Relaxed structures: MgCu2O3

Films of MgCu2O3 with (010) faces were cut to different thicknesses. Each has the bulk's composition, and bare surfaces. The in-plane lattice was held at the bulk's, and all atoms relaxed.

The (010) surface of MgCu2O3 (Pmmn), 4.8 Å film, spin-polarized, relaxed in PBE (VASP):
6
Lattice="3.2437 0 0 0 4.0662 0 0 0 16.1051" pbc="T T F"
O 0.333 0 6.691
Cu 0.334 2.033 6.67
Mg 1.955 0 8.053
O 1.954 2.033 8.053
O 0.333 0 9.414
Cu 0.334 2.033 9.435

The (010) surface of MgCu2O3 (Pmmn), 9.5 Å film, spin-polarized, relaxed in PBE (VASP):
12
Lattice="3.2437 0 0 0 4.0662 0 0 0 20.861" pbc="T T F"
Cu 0.292 2.033 6.604
O 0.22 0 6.688
Mg 1.875 0 7.938
O 1.666 2.033 8.07
O 0.322 0 9.536
Cu 0.522 2.033 9.599
Cu 2.722 0 11.262
O 2.921 2.033 11.325
O 1.577 0 12.791
Mg 1.369 2.033 12.923
O 3.024 2.033 14.173
Cu 2.952 0 14.257

The (010) surface of MgCu2O3 (Pmmn), 14.3 Å film, spin-polarized, relaxed in PBE (VASP):
18
Lattice="3.2437 0 0 0 4.0662 0 0 0 25.6169" pbc="T T F"
Cu 0.307 2.033 6.609
O 0.254 0 6.69
Mg 1.906 0 7.927
O 1.724 2.033 8.06
O 0.375 0 9.541
Cu 0.547 2.033 9.578
Cu 2.772 0 11.248
O 2.968 2.033 11.364
O 1.683 0 12.808
Mg 1.318 2.033 12.808
O 2.968 2.033 14.253
Cu 2.772 0 14.369
Cu 0.547 2.033 16.039
O 0.375 0 16.076
O 1.724 2.033 17.557
Mg 1.906 0 17.69
O 0.254 0 18.927
Cu 0.307 2.033 19.008

The (010) surface of MgCu2O3 (Pmmn), 19.0 Å film, spin-polarized, relaxed in PBE (VASP):
24
Lattice="3.2437 0 0 0 4.0662 0 0 0 30.3728" pbc="T T F"
Cu 0.264 2.033 6.607
O 0.209 0 6.689
Mg 1.861 0 7.926
O 1.676 2.033 8.061
O 0.323 0 9.539
Cu 0.495 2.033 9.576
Cu 2.716 0 11.245
O 2.914 2.033 11.363
O 1.628 0 12.81
Mg 1.267 2.033 12.799
O 2.916 2.033 14.254
Cu 2.739 0 14.362
Cu 0.504 2.033 16.01
O 0.328 0 16.119
Mg 1.977 0 17.573
O 1.615 2.033 17.563
O 0.33 0 19.009
Cu 0.528 2.033 19.128
Cu 2.749 0 20.797
O 2.921 2.033 20.833
O 1.568 0 22.312
Mg 1.383 2.033 22.447
O 3.034 2.033 23.684
Cu 2.98 0 23.766
